Relaxed structures: Rh3Co

Superlattices of Rh3Co and Rh3Ni were built with (110) interfaces. Each has n planes of Co and then n of Ni, and n was varied. Each stands free: its atoms and lattice relaxed, so the two kinds of layer share one in-plane lattice. The two pure crystals are given unstrained, in the same structure.

Rh3Ni (Pm-3m), spin-polarized, relaxed in PBEsol (VASP):
{"group": "Pm-3m", "cell": {"a": 3.721}, "sites": [["Ni", "1a", 0, 0, 0], ["Rh", "3c", 0, 0.5, 0.5]]}
